Orthorhombic Mg3FeO4 from first principles

This crystal was built from Mg3CuO4 (Cmmm) by replacing Cu by Mn, then replacing Mn by Fe.

How was it computed?
We optimised the atoms and lattice with plane-wave HSE06 in our DFT code, keeping the symmetry. For comparison we relaxed it with r2SCAN (our DFT code) and the machine-learned potential PET-OMat-S.

Computing times, on virtual CPUs of a shared AMD EPYC server
Method | k-points | One run
HSE06 (our DFT code) | 3×3×3 | 49 s on 2 CPUs
r2SCAN (our DFT code) | 6×6×6 | 87 s on 1 CPU
r2SCAN+rVV10 (our DFT code) | 6×6×6 | 62 s on 4 CPUs
N12-SX (VASP) | 3×3×3 | not given
PET-OMat-S | n/a | under 1 s on 1 CPU
PBEsol+DMFT (w2dynamics) | 14×8×8 | not given
One run is the wall time to compute the 16-atom cell from scratch, at fixed geometry with those k-points, plus any analysis of its bands, orbitals and charges, which differs between methods. Semilocal runs correct the energies, forces and stresses of HSE06 (our DFT code) and N12-SX (VASP) for a coarse k-mesh, and a single run's time leaves them out. DMFT's k-points and times are for primitive cells, which can have fewer atoms, and one run covers its bands and all the iterations of its loop.

The HSE06 k-mesh is coarse, which can put its gap about 0.05 eV off. Bulk Mg3FeO4 was computed with one antiparallel order, which can lower its symmetry. At its relaxed geometry under PBEsol, the parallel order ends about 175 meV per magnetic atom lower, so the moment, gap and stability given are not the ground state's.

Where are the atoms?
{"space_group": "Cmmm (No. 65)", "abc_angstrom": [5.953, 8.532, 2.995], "angles": [90, 90, 90], "sites": [["O", "4h", 0.2531, 0, 0.5], ["O", "4i", 0, 0.2563, 0], ["Mg", "2b", 0, 0.5, 0], ["Mg", "4f", 0.25, 0.25, 0.5], ["Fe", "2a", 0, 0, 0]]}

What is known of its stability?
At 0 K, HSE06 finds a vibration that is very soft or unstable.

What does the calculation predict?
Method | Band gap (eV) | Formation energy (eV/atom) | Volume per atom (Å³) | Bulk modulus (GPa)
HSE06 | 3.38 | −2.468 | 9.51 | n/a
r2SCAN | 0.93 | −2.510 | 9.50 | n/a
PET-OMat-S | n/a | n/a | 9.88 | 142

In HSE06 the gap is indirect. LDA in the program VASP disagrees on the band gap, giving 0.00 eV. PBEsol in our DFT code disagrees on the band gap, giving 0.00 eV. The Bethe-Salpeter method HSE06+BSE in the program VASP has no result, as its attraction between an electron and a hole came out nearly as large as the gap, or larger. Dynamical mean-field theory (PBEsol+DMFT in w2dynamics; U = 7.2 eV and J = 0.82 eV on Fe d; a static U of 8 eV on O p) describes the paramagnet at 600 K. Such results depend on U and J, and a gap is typically 0.6 eV off. The paramagnet is an insulator, whose states are 93% Fe d just below the gap and 68% just above. It has a gap of about 3.7 eV and unscreened d moments of up to 3.9 μB.